Relaxed structures: PuI3

One point defect at a time was put into PuI3: Pu vacancy; I interstitial. The perfect cell has 24 atoms. In each cell the atoms and the lattice relaxed.

A neutral Pu vacancy in PuI3 (Cmcm), 24-atom cell, spin-polarized, relaxed in rVV10:
{"group": "Amm2", "cell": {"a": 9.984, "b": 12.655, "c": 13.901}, "sites": [["I", "2a", 0, 0, 0.4157], ["I", "2b", 0.5, 0, 0.2594], ["I", "4c", 0.1819, 0, 0.6841], ["I", "4c", 0.3198, 0, 0.9774], ["I", "4d", 0, 0.1624, 0.9143], ["I", "4e", 0.5, 0.1612, 0.7567], ["I", "8f", 0.191, 0.1718, 0.1915], ["I", "8f", 0.3176, 0.1678, 0.4735], ["Pu", "2b", 0.5, 0, 0.5917], ["Pu", "4d", 0, 0.1814, 0.5748], ["Pu", "4e", 0.5, 0.1648, 0.093]]}
